Tetragonal Al3SbTe2 from first principles

This crystal was built from In3BiTe2 (I4/mmm) by replacing In by Al, then replacing Bi by Sb.

Structure relaxed by r2SCAN in the program VASP. Relaxed separately: PBEsol (GPAW) and the machine-learned potential PET-OMAD-S.

Computing times, on virtual CPUs of a shared Intel Xeon server
Method | k-points | One run
r2SCAN (VASP) | 10×10×10 | not given
r2SCAN (GPAW) | 10×10×10 | 14 min on 6 CPUs
PBEsol (GPAW) | 10×10×10 | 5.5 min on 4 CPUs
SCAN (VASP) | 10×10×10 | not given
PET-OMAD-S | n/a | under 1 s on 1 CPU
One run is the wall time to compute the 6-atom cell from scratch, at fixed geometry with those k-points, plus any analysis of its bands, orbitals and charges, which differs between methods.

The density of states is a broadened average over interpolated bands, and can be 20% or more from the value at the Fermi level itself.

{"space_group": "I4/mmm (No. 139)", "abc_angstrom": [4.093, 4.093, 17.438], "angles": [90, 90, 90], "sites": [["Al", "2b", 0, 0, 0.5], ["Al", "4e", 0, 0, 0.1621], ["Te", "4e", 0, 0, 0.3304], ["Sb", "2a", 0, 0, 0]]}

Method | Formation energy (eV/atom) | Volume per atom (Å³) | Bulk modulus (GPa) | Density of states within 0.4 eV of E_F (states/eV per atom)
r2SCAN | −0.164 | 24.35 | n/a | 0.28
PBEsol | −0.174 | 23.72 | n/a | 0.30
PET-OMAD-S | −0.174 | 23.59 | 63 | n/a

It has no band gap in r2SCAN.

At 0 K, PET-OMAD-S finds no imaginary vibration in a supercell of 24 atoms.